Relaxed structures from a DFT study of Ta on Pb's site in PbZrO3 (Pbam)

They can include metastable forms and reference structures, such as a clean host or a free molecule. Learned potentials proposed many of the starting structures, and made any amorphous part.

A periodic cell (O48Pb15TaZr16, charge +3), relaxed in HSE06:
80
Lattice="-5.9157 0 8.2202 5.9157 0 8.2202 0 11.8259 0" pbc="T T T"
O -0.131 8.993 1.886
O 0.332 2.589 1.962
Zr -1.41 7.349 2.028
Zr 1.435 10.308 2.109
O -0.082 5.774 2.277
O -0.074 0.058 2.525
Ta 0.888 1.475 3.67
O -1.154 1.893 4.021
Pb -1.796 4.504 3.998
O 1.458 3.322 4.149
O -1.643 7.72 4.096
O 1.326 9.962 4.127
Pb 1.773 7.346 4.197
Pb -1.22 10.132 4.182
O 0.578 0.538 5.342
O 2.967 5.8 5.712
O -2.926 5.896 5.854
O 0.077 5.919 5.913
O -2.663 11.694 5.987
Zr 4.382 1.488 6.146
Zr -1.472 1.562 6.128
Zr 1.637 10.39 6.108
O 3.255 11.601 6.138
Zr 1.447 4.345 6.16
Zr -1.364 7.337 6.167
Zr -4.266 10.442 6.17
O -2.833 2.978 6.302
O -3.172 8.692 6.329
O -0.277 9.139 6.267
O 2.75 8.719 6.379
O 3.067 2.986 6.498
O 0.002 2.997 6.669
Pb -4.706 1.547 8.095
Pb 4.707 10.318 8.074
O 1.122 10.673 8.125
O -1.266 1.11 8.207
O 4.766 1.203 8.223
Pb -1.686 4.353 8.167
Pb 4.12 4.384 8.164
O -4.256 4.637 8.241
O 1.746 4.736 8.188
O -1.767 7.117 8.214
O 4.161 7.068 8.204
Pb -4.104 7.546 8.158
Pb -1.199 10.288 8.243
Pb 1.155 1.552 8.276
Pb 1.781 7.503 8.274
O -4.623 10.675 8.254
O -2.672 3.19 10.031
O 2.829 8.803 9.993
O -3.082 8.862 10.05
O -0.09 8.874 10.025
O 0.168 2.79 10.076
O 3.15 3.139 10.071
Zr 4.244 1.442 10.185
Zr -4.455 4.41 10.224
O 2.822 0.069 10.322
Zr -1.559 1.51 10.31
Zr 1.402 4.49 10.253
Zr -1.445 7.425 10.289
Zr 1.489 10.352 10.252
O -0.16 5.8 10.423
O -0.191 11.714 10.516
O 2.9 5.964 10.587
O -3.069 5.865 10.76
O -3.491 0.578 10.978
Pb -1.589 4.561 12.212
Pb 1.12 1.582 12.329
O -1.232 1.788 12.337
O 1.552 4.122 12.302
O -1.623 7.706 12.331
O 1.38 10.074 12.322
Pb 1.827 7.452 12.415
Pb -1.069 10.333 12.476
O 0.158 0.064 14.124
O 0.014 5.932 14.197
Zr 1.428 4.467 14.362
Zr -1.414 7.364 14.364
O 0.156 2.856 14.575
O -0.191 9.026 14.558

A periodic cell (O48Pb15TaZr16, charge +2, net moment 1 μB), relaxed in HSE06:
80
Lattice="-5.9157 0 8.2202 5.9157 0 8.2202 0 11.8259 0" pbc="T T T"
O -0.121 9.013 1.929
O 0.306 2.61 1.968
Zr -1.387 7.364 2.018
O -0.053 5.799 2.267
O -0.044 0.07 2.52
Ta 0.848 1.507 3.703
O -1.189 1.89 4.03
Pb -1.799 4.553 4.026
O -1.665 7.705 4.083
O 1.449 9.993 4.1
Pb -1.161 10.105 4.129
O 1.441 3.345 4.152
Pb 1.769 7.404 4.152
O 0.536 0.534 5.359
O 2.97 5.798 5.723
O -2.928 5.887 5.822
O 0.056 5.904 5.911
O -2.704 11.722 6.027
Zr 4.376 1.464 6.137
Zr -1.482 1.551 6.125
O -0.177 9.05 6.126
Zr -4.27 10.428 6.143
Zr 1.616 10.374 6.139
O 3.245 11.598 6.127
Zr 1.433 4.362 6.158
Zr -1.348 7.373 6.182
O -2.834 2.984 6.338
O -3.151 8.694 6.336
O 2.756 8.716 6.397
O 3.068 2.98 6.485
O 0 2.995 6.656
Pb -4.722 1.554 8.054
Pb 4.111 4.367 8.145
Pb 4.746 10.302 8.101
O 1.146 10.649 8.149
O -1.225 1.116 8.198
O 4.763 1.182 8.219
Pb -1.678 4.339 8.168
O -4.256 4.644 8.24
O 1.741 4.746 8.183
O -1.755 7.089 8.214
O 4.167 7.078 8.197
Pb -4.111 7.546 8.168
O -4.647 10.636 8.242
Pb 1.134 1.561 8.294
Pb 1.793 7.506 8.252
Pb -1.386 10.465 8.43
O 3.119 3.102 10.031
O -2.694 3.15 10.004
O -3.151 8.737 10.038
O 2.82 8.774 9.995
O 0.137 2.819 10.056
O -0.157 8.946 10.116
Zr 4.254 1.441 10.178
Zr -4.457 4.411 10.219
Zr 1.506 10.348 10.223
O 2.889 0.025 10.341
Zr -1.625 1.454 10.325
Zr 1.4 4.476 10.258
Zr -1.448 7.419 10.274
Zr -4.373 10.4 10.336
O -0.14 5.819 10.44
O -0.041 0.002 10.552
O 2.926 5.939 10.585
O -3.045 5.826 10.767
O -3.524 0.65 11.095
Pb 1.111 1.489 12.241
Pb -1.587 4.546 12.204
O -1.234 1.783 12.333
O 1.562 4.124 12.301
O -1.664 7.722 12.329
O 1.406 10.076 12.32
Pb 1.841 7.437 12.401
Pb -1.077 10.27 12.447
O 0.166 0.076 14.117
O 0.004 5.921 14.182
Zr 1.423 4.458 14.351
Zr -1.422 7.347 14.355
O -0.2 9.023 14.521
O 0.132 2.873 14.614

A periodic cell (O48Pb15TaZr16, charge +1), relaxed in HSE06:
80
Lattice="-5.9157 0 8.2202 5.9157 0 8.2202 0 11.8259 0" pbc="T T T"
O -0.24 9.097 1.883
Zr -1.443 7.399 2.049
Zr 1.421 4.631 2.074
O 0.018 6.003 2.132
Zr 1.48 10.213 2.061
O 0.163 2.873 2.211
O 0.127 0.173 2.513
Ta 1.498 1.526 2.683
O -1.69 1.776 4.088
Pb -1.838 4.266 4.128
O 1.676 4.284 4.13
O -1.653 7.763 4.116
O 1.288 9.972 4.126
Pb 1.857 7.482 4.293
Pb -1.16 10.216 4.252
O 3.069 5.818 5.918
O -2.925 5.887 5.963
O -2.872 11.713 6.024
O 0.037 0.032 6.122
Zr -1.494 1.418 6.078
Zr 1.406 4.454 6.116
O 0.038 5.955 6.086
Zr -4.362 10.351 6.149
Zr 1.561 10.418 6.14
Zr 4.383 1.469 6.153
Zr -1.425 7.345 6.155
O 3.046 11.749 6.223
O -2.767 3.117 6.282
O 2.712 8.669 6.274
O -0.261 9.056 6.274
O -3.16 8.721 6.393
O 0.051 2.946 6.482
O 2.999 2.958 6.514
Pb 1.262 1.606 7.938
Pb -4.551 1.362 7.985
Pb -1.738 4.292 7.998
Pb -4.085 7.435 8.108
Pb 4.711 10.384 8.1
O -1.448 1.336 8.232
O 4.831 1.252 8.238
Pb 4.062 4.39 8.166
O -4.184 4.549 8.247
O 1.749 4.761 8.22
O -1.726 7.165 8.221
O 4.132 7.213 8.228
Pb 1.75 7.527 8.221
Pb -1.114 10.281 8.164
O 1.252 10.376 8.208
O -4.69 10.677 8.251
O 3.112 3.078 9.976
O 0.128 2.89 10.069
O -3.148 8.732 10.082
O -0.181 8.969 10.121
Zr -1.314 1.47 10.249
O 2.71 8.674 10.155
Zr 4.275 1.462 10.265
Zr 1.425 4.501 10.254
Zr -1.4 7.374 10.277
Zr 1.548 10.355 10.263
O 3.004 11.757 10.263
O -3.014 2.811 10.386
O -2.861 5.808 10.544
O 0.062 5.97 10.468
O -0.063 11.728 10.479
O -3.102 0.104 10.619
O 2.987 5.909 10.592
Pb 1.812 7.416 12.217
O -1.263 1.704 12.35
O 1.679 4.103 12.318
Pb -1.835 4.493 12.334
O -1.66 7.671 12.346
O 1.316 10.029 12.329
Pb -1.083 10.349 12.328
Pb 1.183 1.646 12.519
O -0.007 11.782 14.115
O 0.073 5.989 14.296
O 0.099 2.906 14.389
Zr 1.401 4.474 14.398
Zr -1.388 7.378 14.408
O -0.183 9.019 14.61

A periodic cell (O48Pb15TaZr16, net moment 1 μB), relaxed in HSE06:
80
Lattice="-5.9157 0 8.2202 5.9157 0 8.2202 0 11.8259 0" pbc="T T T"
O -0.226 9.144 1.896
Zr 1.426 4.566 2.009
Zr -1.408 7.413 2.052
Zr 1.492 10.355 2.105
O -0.102 3.029 2.211
O 0.049 6.046 2.243
O 0.187 0.323 2.556
Ta 1.494 1.843 2.767
O -1.77 1.765 4.119
O 1.697 3.729 4.054
Pb -1.808 4.344 4.07
O -1.669 7.75 4.11
O 1.314 10.011 4.131
Pb 1.84 7.466 4.19
Pb -1.154 10.287 4.287
O 3.01 5.773 5.759
O -2.927 5.884 5.835
O 0.039 5.873 5.936
O -2.849 11.66 5.983
O -0.019 11.779 6.038
Zr -1.483 1.422 6.099
Zr 1.442 4.369 6.059
Zr -1.407 7.298 6.148
Zr 1.58 10.416 6.144
Zr 4.406 1.466 6.158
Zr -4.365 10.353 6.174
O 3.081 11.721 6.183
O 2.714 8.66 6.314
O -0.25 9 6.288
O -2.804 3.086 6.379
O -3.185 8.685 6.375
O 0.048 2.907 6.523
O 3.002 2.923 6.573
Pb -4.536 1.43 8.042
Pb 1.311 1.657 8.111
Pb -1.712 4.215 8.084
Pb -1.115 10.299 8.109
O -1.434 1.211 8.238
O 4.826 1.175 8.238
Pb 4.069 4.341 8.202
O -4.21 4.674 8.222
O 1.724 4.764 8.158
O -1.762 7.118 8.215
O 4.141 7.139 8.212
Pb -4.104 7.481 8.178
Pb 1.772 7.491 8.209
O 1.233 10.449 8.213
Pb 4.684 10.385 8.153
O -4.703 10.694 8.262
O 3.001 2.982 9.877
O 0.125 2.892 9.958
O 2.733 8.667 10.094
O -3.141 8.83 10.079
O -0.179 8.975 10.105
O -2.796 3.02 10.229
Zr 1.422 4.489 10.23
Zr -1.37 1.45 10.262
Zr 4.33 1.462 10.293
Zr -1.408 7.396 10.275
Zr 1.557 10.335 10.27
O 3.042 11.711 10.303
O 0.001 5.931 10.424
O -3.144 0.271 10.637
O 3.021 5.847 10.566
O 0.014 11.791 10.568
O -2.963 5.917 10.681
Pb -1.757 4.424 12.208
O 1.639 4.073 12.287
Pb 1.833 7.416 12.317
O -1.63 7.721 12.336
O 1.332 9.987 12.339
O -1.283 1.787 12.354
Pb -1.082 10.309 12.359
Pb 1.234 1.533 12.477
O 0.008 11.785 14.027
O 0.079 5.999 14.251
Zr 1.409 4.458 14.362
Zr -1.403 7.362 14.381
O 0.07 2.938 14.485
O -0.212 9.015 14.592

A periodic cell (O48Pb15TaZr16, charge -1), relaxed in HSE06:
80
Lattice="-5.9157 0 8.2202 5.9157 0 8.2202 0 11.8259 0" pbc="T T T"
O -0.201 9.02 1.905
O 0.307 2.684 1.95
Zr 1.457 4.434 2.071
Zr -1.413 7.392 2.081
O -0.105 5.788 2.259
O 0.158 0.182 2.675
O -1.749 1.237 4.107
Ta 0.315 1.982 4.104
O 1.485 3.704 4.106
Pb -1.595 4.291 4.109
Pb 1.819 7.462 4.108
O -1.781 7.656 4.107
O 1.532 9.963 4.108
Pb -1.22 10.637 4.112
O 0.15 0.178 5.551
O 2.863 5.894 5.744
O -0.107 5.788 5.953
Zr 1.455 4.433 6.143
O -3.222 6.142 6.051
Zr -1.415 7.392 6.134
Zr 1.561 10.412 6.105
Zr -1.555 1.532 6.158
Zr 4.401 1.474 6.17
O -2.762 3.163 6.244
Zr -4.359 10.381 6.195
O 3.074 11.767 6.156
O 0.302 2.687 6.263
O -0.201 9.019 6.307
O -2.864 11.711 6.268
O 3.228 3.129 6.383
O 2.791 8.761 6.417
O -3.072 8.819 6.52
Pb 4.176 4.463 8.139
Pb -4.127 7.449 8.079
O -1.092 1.159 8.212
O 4.826 1.157 8.223
Pb -4.687 1.508 8.225
Pb 1.227 1.502 8.203
O 1.718 4.627 8.169
O -1.751 7.037 8.216
O 4.164 7.038 8.219
Pb -1.275 10.327 8.174
O 1.107 10.701 8.166
Pb -1.739 4.463 8.293
O -4.195 4.625 8.264
Pb 4.645 10.325 8.259
O -4.808 10.704 8.268
Pb 1.789 7.446 8.359
O 2.842 8.818 9.92
O 0.229 2.786 10.036
O -2.687 3.13 10.049
O -3.125 8.763 10.018
O -0.121 8.919 10.098
O 3.154 3.162 10.185
Zr 1.558 10.382 10.237
O 3.048 11.719 10.162
Zr -1.516 1.476 10.264
Zr 4.362 1.533 10.275
Zr 1.415 4.469 10.282
O -0.206 5.772 10.324
Zr -1.462 7.412 10.266
Zr -4.356 10.414 10.33
O -2.838 11.763 10.28
O 2.696 6.138 10.382
O 0.048 0.003 10.663
O -3.053 5.896 10.691
Pb 1.117 1.533 12.324
O -1.264 1.819 12.327
O 1.254 4.248 12.327
Pb -1.575 4.472 12.332
Pb 1.817 7.343 12.325
O -1.679 7.691 12.328
O 1.452 10.059 12.327
Pb -1.061 10.391 12.321
O 0.049 0.003 13.993
O -0.208 5.771 14.329
Zr 1.416 4.471 14.37
Zr -1.462 7.413 14.389
O 0.227 2.789 14.621
O -0.117 8.914 14.563

A periodic cell (O48Pb15TaZr16, charge +2, net moment 1 μB), relaxed in HSE06:
80
Lattice="-5.9157 0 8.2202 5.9157 0 8.2202 0 11.8259 0" pbc="T T T"
O -0.114 8.978 1.87
O 0.369 2.564 1.972
Zr -1.401 7.364 2.032
Zr 1.453 4.416 2.061
Zr 1.496 10.342 2.106
O -0.083 5.777 2.268
O -0.067 11.819 2.504
Ta 0.841 1.444 3.661
Pb -1.789 4.499 4.021
O -1.204 1.968 4.063
O 1.446 3.51 4.125
O -1.645 7.721 4.101
O 1.349 9.946 4.121
Pb 1.787 7.382 4.204
Pb -1.196 10.162 4.163
O 0.474 0.457 5.329
O 2.975 5.817 5.736
O -2.927 5.901 5.869
O 0.074 5.935 5.923
O -2.67 11.697 5.995
Zr 4.372 1.484 6.144
Zr -1.472 1.563 6.126
Zr 1.44 4.347 6.099
Zr 1.624 10.398 6.111
O 3.226 11.617 6.12
Zr -1.37 7.343 6.17
Zr -4.269 10.441 6.165
O -2.836 2.986 6.337
O -3.177 8.69 6.337
O -0.278 9.143 6.273
O 2.74 8.718 6.374
O 3.062 2.987 6.476
O 0.021 2.98 6.653
Pb -4.709 1.551 8.081
Pb 4.094 4.381 8.149
Pb 4.738 10.3 8.112
O 1.126 10.67 8.133
O -1.262 1.115 8.221
O 4.761 1.213 8.233
Pb -1.71 4.346 8.186
O 1.75 4.727 8.192
O -1.757 7.112 8.218
O 4.165 7.082 8.204
Pb -4.105 7.537 8.173
Pb -1.189 10.281 8.244
O -4.629 10.655 8.243
Pb 1.147 1.594 8.292
O -4.237 4.611 8.259
Pb 1.795 7.492 8.27
O -3.064 8.847 10.038
O 2.841 8.816 9.988
O -0.079 8.878 10.025
O 0.201 2.783 10.1
O 3.17 3.133 10.072
O -2.644 3.2 10.086
Zr 4.279 1.448 10.213
Zr 1.411 4.495 10.249
O 2.851 0.072 10.346
Zr -1.614 1.452 10.31
Zr -1.433 7.42 10.292
Zr 1.505 10.36 10.253
O -0.161 5.791 10.423
O -0.16 11.724 10.53
O 2.894 5.978 10.58
O -3.061 5.884 10.746
O -3.412 0.45 10.818
Pb -1.638 4.493 12.174
Pb 1.109 1.603 12.268
O -1.242 1.777 12.335
O 1.57 4.126 12.313
O -1.623 7.718 12.332
O 1.383 10.066 12.322
Pb 1.832 7.44 12.428
Pb -1.072 10.334 12.488
O 0.143 0.055 14.123
O 0.039 5.954 14.229
Zr 1.424 4.46 14.379
Zr -1.412 7.356 14.363
O 0.138 2.866 14.578
O -0.197 9.03 14.556

A periodic cell (O48Pb15TaZr16, charge +1, net moment 2 μB), relaxed in HSE06:
80
Lattice="-5.9157 0 8.2202 5.9157 0 8.2202 0 11.8259 0" pbc="T T T"
O -0.259 9.162 1.944
O 0.074 2.93 1.982
Zr 1.434 4.574 2.008
Zr -1.409 7.418 2.049
Zr 1.501 10.372 2.095
O 0.043 6.016 2.248
O 0.202 0.298 2.512
Ta 1.521 1.818 2.927
Pb -1.836 4.407 4.046
O -1.637 1.789 4.118
O 1.634 3.662 4.066
O -1.648 7.744 4.117
O 1.282 10.011 4.128
Pb 1.815 7.466 4.214
Pb -1.12 10.231 4.198
O 2.994 5.79 5.72
O -2.905 5.844 5.845
O 0.054 5.878 5.95
Zr -1.483 1.437 6.094
Zr 4.349 1.459 6.148
Zr 1.438 4.354 6.077
Zr 1.563 10.406 6.143
O -0.06 11.741 6.066
O 3.084 11.698 6.123
O -2.981 11.824 6.144
Zr -1.394 7.303 6.158
Zr -4.361 10.339 6.178
O 2.707 8.649 6.308
O -0.209 8.966 6.311
O -3.141 8.713 6.39
O 0.037 2.92 6.546
O -2.853 3.02 6.458
O 3.05 2.984 6.535
Pb -4.653 1.427 7.914
Pb -1.73 4.237 8.077
Pb -1.123 10.338 8.073
O 4.77 1.149 8.225
Pb 1.181 1.604 8.167
Pb 4.075 4.332 8.213
O -4.209 4.758 8.224
O 1.738 4.765 8.176
O -1.764 7.106 8.228
O 4.145 7.155 8.214
Pb -4.086 7.507 8.197
Pb 1.758 7.496 8.209
Pb 4.67 10.402 8.159
O 1.24 10.467 8.221
O -1.276 1.185 8.262
O -4.739 10.639 8.262
O 0.121 2.905 10
O 3.076 3.043 9.965
O -2.914 2.946 10.127
O 2.724 8.666 10.13
O -3.15 8.809 10.082
Zr 1.417 4.491 10.24
O -0.179 8.995 10.154
Zr -1.406 1.457 10.283
Zr 4.349 1.458 10.294
Zr -1.407 7.416 10.275
Zr 1.558 10.359 10.272
O 3.074 11.709 10.319
O 0.007 5.947 10.47
O 0.045 0.009 10.581
O -3.125 0.236 10.621
O 3.008 5.883 10.596
O -2.943 5.877 10.708
O 1.64 4.087 12.304
Pb -1.692 4.538 12.279
Pb 1.839 7.431 12.262
O -1.64 7.737 12.337
Pb 1.182 1.51 12.433
O -1.295 1.797 12.356
O 1.348 10.037 12.351
Pb -1.075 10.255 12.361
O 0.074 0.047 14.133
O 0.001 5.927 14.197
Zr 1.418 4.471 14.368
Zr -1.412 7.373 14.388
O 0.151 2.852 14.54
O -0.216 9.027 14.538

A periodic cell (O48Pb15TaZr16, charge +1), relaxed in HSE06:
80
Lattice="-5.9157 0 8.2202 5.9157 0 8.2202 0 11.8259 0" pbc="T T T"
O -0.074 2.939 1.706
O -0.101 8.93 1.98
O -0.222 11.639 2.043
Zr -1.446 1.445 2.058
Zr -1.367 7.309 2.059
O -0.079 5.753 2.163
O 1.608 3.348 4.018
Pb -1.092 10.063 4.02
O -1.844 1.778 4.078
Pb 1.845 7.409 4.119
O -1.661 7.654 4.092
O 1.277 10.05 4.08
Pb -1.642 4.432 4.276
Ta 2.068 1.527 4.603
O 0.503 0.713 5.414
O 2.987 0.036 5.742
O 3.011 5.742 5.748
O -2.77 5.746 5.937
O 0.157 6.054 5.862
Zr -1.369 1.568 6.11
O -0.331 3.344 6.122
O -0.161 9.091 6.135
Zr -4.34 10.36 6.147
O 2.679 2.611 6.231
Zr 1.43 4.443 6.207
Zr -1.323 7.412 6.202
O 2.816 8.772 6.245
Zr 1.574 10.291 6.167
O -3.172 8.644 6.257
O -2.861 11.802 6.301
O -2.984 2.87 6.537
O -1.015 1.307 8.128
Pb -1.718 4.362 8.073
O 1.393 10.741 8.145
O 4.256 1.216 8.21
Pb -4.072 1.308 8.208
O 1.467 4.552 8.164
O -4.29 4.763 8.224
O -1.728 7.128 8.219
O 4.29 7.229 8.195
O -4.675 10.334 8.204
Pb -4.099 7.625 8.284
Pb 1.602 1.444 8.381
Pb 4.775 10.246 8.412
Pb -1.597 10.774 8.409
Pb 1.844 7.427 8.506
Pb 4.431 4.312 8.572
O -2.874 2.925 9.744
O 3.027 3.066 9.986
O 2.921 8.913 10.017
O 0.081 8.732 10.115
O -3.052 8.856 10.119
Zr -4.421 4.313 10.219
Zr 1.443 10.354 10.224
Zr -1.518 1.481 10.336
O 0.133 2.735 10.341
Zr 1.41 4.421 10.28
O 2.836 6.015 10.272
Zr -1.384 7.403 10.269
Zr -4.335 10.512 10.342
O 2.632 0.256 10.384
O -0.121 5.784 10.473
O -0.317 11.618 10.483
O -3.037 5.776 10.716
O -3.548 0.51 11.223
Pb 1.672 1.574 12.196
O 1.742 4.103 12.333
Pb -1.517 4.606 12.327
O -1.65 7.623 12.308
O 1.405 10.113 12.312
O -1.783 1.849 12.417
Pb 1.783 7.505 12.495
Pb -1.153 10.306 12.543
O 0.106 5.997 14.085
O -0.007 11.778 14.126
Zr 1.433 4.449 14.414
Zr -1.39 7.357 14.381
O -0.137 8.952 14.37
Zr -1.277 1.478 14.501
O -0.115 3.106 14.516

A periodic cell (O48Pb15TaZr16, charge -1), relaxed in HSE06:
80
Lattice="-5.9157 0 8.2202 5.9157 0 8.2202 0 11.8259 0" pbc="T T T"
O 0.289 0.342 2.033
Zr 1.495 4.326 2.102
Zr -1.444 7.393 2.09
Zr 1.478 10.348 2.065
O 0.077 5.986 2.33
O -0.15 9.081 2.344
O 0.153 2.87 2.653
Ta 0.292 0.961 4.112
O -1.751 1.792 4.105
Pb -1.414 4.18 4.106
O 1.903 4.754 4.107
Pb 1.452 7.013 4.094
O -1.883 7.247 4.106
Pb -1.541 10.408 4.115
O 1.421 11.021 4.108
O 0.161 2.862 5.551
O 0.076 5.985 5.886
O -0.153 9.085 5.872
Zr -1.557 1.414 6.15
Zr 1.493 4.327 6.11
Zr -1.441 7.392 6.122
O 0.29 0.337 6.187
Zr 4.373 1.395 6.192
Zr -4.386 4.398 6.218
Zr -4.393 10.281 6.179
Zr 1.481 10.348 6.152
O -2.886 11.741 6.182
O -2.784 3.141 6.387
O 3.105 3.07 6.352
O -3.122 8.757 6.424
O 2.883 8.891 6.352
O -2.959 5.989 6.529
O 2.962 5.959 6.46
O 3.095 11.744 6.457
Pb 4.47 10.008 8.031
Pb 4.353 4.189 8.139
Pb -4.66 1.185 8.23
Pb 1.254 1.187 8.209
O -1.086 1.76 8.21
O 4.83 1.751 8.225
O 1.179 4.438 8.151
Pb -4.229 7.145 8.175
O -1.251 7.607 8.21
O 4.675 7.608 8.225
O -4.746 10.527 8.228
O 1.169 10.522 8.207
Pb -1.554 4.18 8.298
O -4.72 4.443 8.28
Pb 1.685 7.146 8.255
Pb -1.445 10.007 8.405
O 2.963 5.982 9.888
O 3.123 3.135 10.034
O -2.96 5.97 9.994
O 2.798 8.757 10.009
O -2.825 11.748 9.975
O -2.808 3.073 10.088
O -3.03 8.898 10.096
Zr -1.545 1.393 10.244
Zr 1.526 4.401 10.216
O 3.026 11.746 10.246
O 0.16 0.234 10.302
Zr 4.359 1.416 10.281
Zr -1.457 7.305 10.27
O -0.234 9.117 10.347
Zr 1.525 10.28 10.255
O 0.142 6.067 10.398
O 0.014 3.096 10.553
Pb 1.126 1.229 12.328
O -1.461 1.582 12.327
Pb -1.296 4.058 12.326
O 1.794 4.712 12.325
Pb 1.584 7.041 12.338
O -1.631 7.58 12.329
Pb -1.234 10.029 12.326
O 1.21 10.488 12.326
O 0.015 3.095 14.1
O 0.143 6.067 14.255
O -0.236 9.117 14.307
O 0.165 0.237 14.351
Zr -1.459 7.305 14.387

A periodic cell (O48Pb15TaZr16, charge +3), relaxed in DD-RSH-CAM:
80
Lattice="-5.9157 0 8.2202 5.9157 0 8.2202 0 11.8259 0" pbc="T T T"
O -0.155 9.007 1.931
O 0.342 2.599 1.983
Zr -1.4 7.32 2.028
Zr 1.423 10.306 2.115
O -0.063 5.782 2.242
O -0.052 0.081 2.502
Ta 0.889 1.483 3.662
O -1.138 1.892 4.013
Pb -1.829 4.451 3.974
O -1.648 7.695 4.098
O 1.309 9.967 4.126
O 1.46 3.314 4.153
Pb 1.812 7.368 4.202
Pb -1.175 10.084 4.178
O 0.567 0.54 5.321
O 2.958 5.807 5.729
O -2.934 5.908 5.903
O 0.073 5.9 5.947
O -2.691 11.744 6.006
Zr 4.373 1.468 6.15
Zr -1.463 1.563 6.119
Zr 1.646 10.4 6.105
O 3.229 11.626 6.138
Zr 1.443 4.343 6.16
Zr -1.349 7.302 6.167
O -0.281 9.114 6.25
Zr -4.248 10.485 6.161
O -2.791 3.006 6.276
O -3.182 8.711 6.277
O 2.748 8.73 6.344
O 3.095 2.998 6.473
O 0.016 2.986 6.663
Pb 4.772 10.248 8.04
Pb -4.739 1.61 8.074
Pb -4.075 7.636 8.135
O 1.138 10.582 8.126
O -1.279 1.196 8.212
O 4.76 1.316 8.225
Pb -1.717 4.286 8.152
Pb 4.072 4.311 8.175
O -4.261 4.513 8.239
O 1.743 4.654 8.196
O -1.76 7.211 8.21
O 4.169 7.175 8.204
O -4.626 10.544 8.243
Pb 1.092 1.601 8.318
Pb 1.818 7.579 8.284
Pb -1.151 10.221 8.251
O 2.787 8.793 10.047
O 0.163 2.809 10.111
O 3.16 3.128 10.104
O -2.653 3.198 10.086
O -3.107 8.848 10.084
O -0.132 8.899 10.055
Zr 4.252 1.425 10.191
Zr -4.466 4.411 10.22
O 2.842 0.057 10.305
Zr -1.574 1.483 10.326
Zr 1.393 4.521 10.252
Zr -1.448 7.415 10.287
Zr 1.49 10.386 10.258
O -0.162 5.808 10.419
O 2.923 5.943 10.54
O -0.186 11.726 10.453
O -3.064 5.849 10.751
O -3.493 0.582 10.984
Pb -1.635 4.527 12.151
O -1.225 1.758 12.344
O 1.592 4.145 12.303
O -1.649 7.69 12.33
O 1.345 10.099 12.327
Pb 1.1 1.666 12.367
Pb 1.859 7.53 12.422
Pb -1.049 10.277 12.487
O 0.132 0.042 14.2
O 0.012 5.924 14.227
Zr 1.429 4.503 14.361
Zr -1.419 7.32 14.361
O 0.21 2.826 14.511
O -0.22 9.011 14.511

A periodic cell (O48Pb15TaZr16, charge +2, net moment 1 μB), relaxed in DD-RSH-CAM:
80
Lattice="-5.9157 0 8.2202 5.9157 0 8.2202 0 11.8259 0" pbc="T T T"
O 0.305 2.623 2.034
Zr -1.378 7.349 2.003
O -0.114 8.982 2.069
Zr 1.519 10.405 2.116
O -0.041 5.8 2.235
O -0.019 0.083 2.48
Ta 0.85 1.523 3.701
O -1.183 1.872 4.027
Pb -1.784 4.583 4.078
Pb 1.781 7.443 4.084
O -1.672 7.646 4.082
Pb -1.093 10.036 4.067
O 1.455 10.01 4.096
O 1.446 3.336 4.186
O 0.524 0.534 5.353
O 2.946 5.809 5.739
O -2.938 5.868 5.827
O 0.008 5.854 5.935
Zr 4.354 1.459 6.136
Zr -1.462 1.554 6.111
O -0.13 8.996 6.068
Zr 1.615 10.382 6.123
Zr -4.232 10.454 6.119
O -2.764 11.799 6.069
Zr 1.425 4.371 6.164
Zr -1.329 7.378 6.18
O -3.138 8.704 6.247
O 3.219 11.631 6.2
O -2.788 3.015 6.292
O 2.797 8.753 6.348
O 3.099 3 6.454
O 0.005 2.992 6.674
Pb 4.772 10.356 7.842
Pb -4.756 1.558 7.955
Pb -1.699 4.27 8.123
O -1.286 1.215 8.213
O 4.74 1.414 8.224
Pb 4.054 4.276 8.175
O -4.289 4.503 8.227
O 1.73 4.66 8.194
O -1.756 7.182 8.201
O 4.163 7.175 8.201
Pb -4.12 7.747 8.166
Pb 1.804 7.702 8.237
O -4.552 10.336 8.241
O 1.28 10.399 8.159
Pb 1.072 1.599 8.387
Pb -1.375 10.557 8.552
O 3.091 3.083 10.05
O 0.157 2.805 10.134
O -2.665 3.177 10.088
O -3.162 8.708 10.131
O 2.781 8.741 10.116
Zr 4.257 1.448 10.189
Zr -4.483 4.398 10.198
Zr -1.457 7.39 10.24
O -0.202 8.949 10.225
Zr 1.534 10.393 10.229
O 2.89 0.038 10.306
Zr 1.413 4.53 10.252
O -0.097 11.765 10.279
Zr -1.64 1.456 10.359
O -0.158 5.803 10.439
O 2.938 5.905 10.579
O -3.055 5.813 10.758
O -3.519 0.673 11.115
Pb -1.65 4.547 12.129
O -1.176 1.665 12.344
Pb 1.144 1.759 12.315
O 1.568 4.104 12.301
O -1.677 7.687 12.32
O 1.332 10.168 12.327
Pb 1.891 7.51 12.367
Pb -1.064 10.074 12.351
O -0.019 5.891 14.214
Zr 1.427 4.519 14.366
Zr -1.452 7.29 14.357
O -0.219 8.987 14.43
O 0.114 0.001 14.488
O 0.243 2.784 14.461
